Relaxed structures: Pt2Se3Te

Biaxial strain was applied to Pt2Se3Te in the (0001) plane. Positive strain is tensile. Indices refer to the conventional cell of the ordered crystal (P-3m1). The atoms and the rest of the lattice relaxed, so that the only stress is the imposed one.

Pt2Se3Te (P-3m1), relaxed in r2SCAN+D3(BJ) (VASP):
{"group": "P-3m1", "cell": {"a": 3.821, "c": 20.477}, "sites": [["Pt", "1a", 0, 0, 0], ["Pt", "1b", 0, 0, 0.5], ["Pt", "2c", 0, 0, 0.2415], ["Se", "2d", "1/3", "2/3", 0.061], ["Se", "2d", "1/3", "2/3", 0.3024], ["Se", "2d", "1/3", "2/3", 0.8199], ["Te", "2d", "1/3", "2/3", 0.5717]]}

Pt2Se3Te (P-3m1), -2% biaxial strain in the (0001) plane, relaxed in r2SCAN+D3(BJ) (VASP):
{"group": "P-3m1", "cell": {"a": 3.746, "c": 21.721}, "sites": [["Pt", "1a", 0, 0, 0], ["Pt", "1b", 0, 0, 0.5], ["Pt", "2c", 0, 0, 0.2369], ["Se", "2d", "1/3", "2/3", 0.0593], ["Se", "2d", "1/3", "2/3", 0.2963], ["Se", "2d", "1/3", "2/3", 0.8225], ["Te", "2d", "1/3", "2/3", 0.5701]]}

Pt2Se3Te (P-3m1), -2% biaxial strain in the (0001) plane, relaxed in PBE+D3(BJ) (VASP) (doubtful: it relaxed to a cell whose proportions differ from the given one's by over 8%):
{"group": "P-3m1", "cell": {"a": 3.771, "c": 19.989}, "sites": [["Pt", "1a", 0, 0, 0], ["Pt", "1b", 0, 0, 0.5], ["Pt", "2c", 0, 0, 0.2414], ["Se", "2d", "1/3", "2/3", 0.0642], ["Se", "2d", "1/3", "2/3", 0.3055], ["Se", "2d", "1/3", "2/3", 0.8232], ["Te", "2d", "1/3", "2/3", 0.5757]]}

Pt2Se3Te (P-3m1), -1% biaxial strain in the (0001) plane, relaxed in r2SCAN+D3(BJ) (VASP):
{"group": "P-3m1", "cell": {"a": 3.785, "c": 20.906}, "sites": [["Pt", "1a", 0, 0, 0], ["Pt", "1b", 0, 0, 0.5], ["Pt", "2c", 0, 0, 0.2406], ["Se", "2d", "1/3", "2/3", 0.0607], ["Se", "2d", "1/3", "2/3", 0.3012], ["Se", "2d", "1/3", "2/3", 0.8204], ["Te", "2d", "1/3", "2/3", 0.5713]]}

Pt2Se3Te (P-3m1), -1% biaxial strain in the (0001) plane, relaxed in PBE+D3(BJ) (VASP):
{"group": "P-3m1", "cell": {"a": 3.81, "c": 19.698}, "sites": [["Pt", "1a", 0, 0, 0], ["Pt", "1b", 0, 0, 0.5], ["Pt", "2c", 0, 0, 0.2415], ["Se", "2d", "1/3", "2/3", 0.064], ["Se", "2d", "1/3", "2/3", 0.3054], ["Se", "2d", "1/3", "2/3", 0.823], ["Te", "2d", "1/3", "2/3", 0.5755]]}

Pt2Se3Te (P-3m1), +1% biaxial strain in the (0001) plane, relaxed in r2SCAN+D3(BJ) (VASP):
{"group": "P-3m1", "cell": {"a": 3.861, "c": 20.087}, "sites": [["Pt", "1a", 0, 0, 0], ["Pt", "1b", 0, 0, 0.5], ["Pt", "2c", 0, 0, 0.2415], ["Se", "2d", "1/3", "2/3", 0.0612], ["Se", "2d", "1/3", "2/3", 0.3025], ["Se", "2d", "1/3", "2/3", 0.8201], ["Te", "2d", "1/3", "2/3", 0.5719]]}

Pt2Se3Te (P-3m1), +1% biaxial strain in the (0001) plane, relaxed in PBE+D3(BJ) (VASP):
{"group": "P-3m1", "cell": {"a": 3.887, "c": 19.162}, "sites": [["Pt", "1a", 0, 0, 0], ["Pt", "1b", 0, 0, 0.5], ["Pt", "2c", 0, 0, 0.2415], ["Se", "2d", "1/3", "2/3", 0.0637], ["Se", "2d", "1/3", "2/3", 0.3049], ["Se", "2d", "1/3", "2/3", 0.8227], ["Te", "2d", "1/3", "2/3", 0.5751]]}

Pt2Se3Te (P-3m1), +2% biaxial strain in the (0001) plane, relaxed in r2SCAN+D3(BJ) (VASP):
{"group": "P-3m1", "cell": {"a": 3.899, "c": 19.761}, "sites": [["Pt", "1a", 0, 0, 0], ["Pt", "1b", 0, 0, 0.5], ["Pt", "2c", 0, 0, 0.2416], ["Se", "2d", "1/3", "2/3", 0.0612], ["Se", "2d", "1/3", "2/3", 0.3026], ["Se", "2d", "1/3", "2/3", 0.8201], ["Te", "2d", "1/3", "2/3", 0.572]]}

Pt2Se3Te (P-3m1), +2% biaxial strain in the (0001) plane, relaxed in PBE+D3(BJ) (VASP):
{"group": "P-3m1", "cell": {"a": 3.925, "c": 18.918}, "sites": [["Pt", "1a", 0, 0, 0], ["Pt", "1b", 0, 0, 0.5], ["Pt", "2c", 0, 0, 0.2414], ["Se", "2d", "1/3", "2/3", 0.0634], ["Se", "2d", "1/3", "2/3", 0.3045], ["Se", "2d", "1/3", "2/3", 0.8225], ["Te", "2d", "1/3", "2/3", 0.5749]]}

Pt2Se3Te (P-3m1), +2% biaxial strain in the (0001) plane, other dimensions held, relaxed in r2SCAN+D3(BJ) (VASP):
{"group": "P-3m1", "cell": {"a": 3.899, "c": 20.438}, "sites": [["Pt", "1a", 0, 0, 0], ["Pt", "1b", 0, 0, 0.5], ["Pt", "2c", 0, 0, 0.2415], ["Se", "2d", "1/3", "2/3", 0.0595], ["Se", "2d", "1/3", "2/3", 0.3009], ["Se", "2d", "1/3", "2/3", 0.8184], ["Te", "2d", "1/3", "2/3", 0.57]]}

Pt2Se3Te (P-3m1), +2% biaxial strain in the (0001) plane, other dimensions held, relaxed in PBE+D3(BJ) (VASP):
{"group": "P-3m1", "cell": {"a": 3.925, "c": 19.42}, "sites": [["Pt", "1a", 0, 0, 0], ["Pt", "1b", 0, 0, 0.5], ["Pt", "2c", 0, 0, 0.2418], ["Se", "2d", "1/3", "2/3", 0.0624], ["Se", "2d", "1/3", "2/3", 0.3039], ["Se", "2d", "1/3", "2/3", 0.821], ["Te", "2d", "1/3", "2/3", 0.5736]]}
